Relaxed structures: Si3GeO8

A uniaxial stress strained Si3GeO8 along [100]. Positive strain is tensile. Indices refer to the conventional cell of the ordered crystal (Pmmm). On the tetragonal axes of the simpler crystal in which Ge and Si aren't told apart, [100] is of the type <001>. The atoms and the rest of the lattice relaxed, so that the only stress is the imposed one.

Si3GeO8 (Pmmm), +0.5% uniaxial strain along [100], relaxed in r2SCAN (VASP):
{"group": "Pmmm", "cell": {"a": 2.738, "b": 5.98, "c": 6.009}, "sites": [["Ge", "1g", 0, 0.5, 0.5], ["O", "2o", 0.5, 0.193, 0], ["O", "2p", 0.5, 0.2954, 0.5], ["O", "2q", 0, 0, 0.3061], ["O", "2r", 0, 0.5, 0.1865], ["Si", "1a", 0, 0, 0], ["Si", "1d", 0.5, 0, 0.5], ["Si", "1f", 0.5, 0.5, 0]]}

Si3GeO8 (Pmmm), +0.5% uniaxial strain along [100], relaxed in PBEsol (VASP):
{"group": "Pmmm", "cell": {"a": 2.747, "b": 5.994, "c": 6.024}, "sites": [["Ge", "1g", 0, 0.5, 0.5], ["O", "2o", 0.5, 0.193, 0], ["O", "2p", 0.5, 0.2956, 0.5], ["O", "2q", 0, 0, 0.3062], ["O", "2r", 0, 0.5, 0.1864], ["Si", "1a", 0, 0, 0], ["Si", "1d", 0.5, 0, 0.5], ["Si", "1f", 0.5, 0.5, 0]]}

Si3GeO8 (Pmmm), +1% uniaxial strain along [100], relaxed in r2SCAN (VASP):
{"group": "Pmmm", "cell": {"a": 2.751, "b": 5.97, "c": 6.001}, "sites": [["Ge", "1g", 0, 0.5, 0.5], ["O", "2o", 0.5, 0.1932, 0], ["O", "2p", 0.5, 0.2954, 0.5], ["O", "2q", 0, 0, 0.3059], ["O", "2r", 0, 0.5, 0.1866], ["Si", "1a", 0, 0, 0], ["Si", "1d", 0.5, 0, 0.5], ["Si", "1f", 0.5, 0.5, 0]]}

Si3GeO8 (Pmmm), +1% uniaxial strain along [100], relaxed in PBEsol (VASP):
{"group": "Pmmm", "cell": {"a": 2.761, "b": 5.984, "c": 6.015}, "sites": [["Ge", "1g", 0, 0.5, 0.5], ["O", "2o", 0.5, 0.1932, 0], ["O", "2p", 0.5, 0.2956, 0.5], ["O", "2q", 0, 0, 0.306], ["O", "2r", 0, 0.5, 0.1865], ["Si", "1a", 0, 0, 0], ["Si", "1d", 0.5, 0, 0.5], ["Si", "1f", 0.5, 0.5, 0]]}

Si3GeO8 (Pmmm), +1.5% uniaxial strain along [100], relaxed in r2SCAN (VASP):
{"group": "Pmmm", "cell": {"a": 2.765, "b": 5.96, "c": 5.992}, "sites": [["Ge", "1g", 0, 0.5, 0.5], ["O", "2o", 0.5, 0.1934, 0], ["O", "2p", 0.5, 0.2953, 0.5], ["O", "2q", 0, 0, 0.3057], ["O", "2r", 0, 0.5, 0.1867], ["Si", "1a", 0, 0, 0], ["Si", "1d", 0.5, 0, 0.5], ["Si", "1f", 0.5, 0.5, 0]]}

Si3GeO8 (Pmmm), +1.5% uniaxial strain along [100], relaxed in PBEsol (VASP):
{"group": "Pmmm", "cell": {"a": 2.775, "b": 5.974, "c": 6.007}, "sites": [["Ge", "1g", 0, 0.5, 0.5], ["O", "2o", 0.5, 0.1934, 0], ["O", "2p", 0.5, 0.2956, 0.5], ["O", "2q", 0, 0, 0.3058], ["O", "2r", 0, 0.5, 0.1866], ["Si", "1a", 0, 0, 0], ["Si", "1d", 0.5, 0, 0.5], ["Si", "1f", 0.5, 0.5, 0]]}

Si3GeO8 (Pmmm), +1.5% uniaxial strain along [100], other dimensions held, relaxed in r2SCAN (VASP):
{"group": "Pmmm", "cell": {"a": 2.765, "b": 5.989, "c": 6.017}, "sites": [["Ge", "1g", 0, 0.5, 0.5], ["O", "2o", 0.5, 0.193, 0], ["O", "2p", 0.5, 0.2956, 0.5], ["O", "2q", 0, 0, 0.3062], ["O", "2r", 0, 0.5, 0.1863], ["Si", "1a", 0, 0, 0], ["Si", "1d", 0.5, 0, 0.5], ["Si", "1f", 0.5, 0.5, 0]]}

Si3GeO8 (Pmmm), +1.5% uniaxial strain along [100], other dimensions held, relaxed in PBEsol (VASP):
{"group": "Pmmm", "cell": {"a": 2.775, "b": 6.004, "c": 6.033}, "sites": [["Ge", "1g", 0, 0.5, 0.5], ["O", "2o", 0.5, 0.1929, 0], ["O", "2p", 0.5, 0.2959, 0.5], ["O", "2q", 0, 0, 0.3063], ["O", "2r", 0, 0.5, 0.1862], ["Si", "1a", 0, 0, 0], ["Si", "1d", 0.5, 0, 0.5], ["Si", "1f", 0.5, 0.5, 0]]}
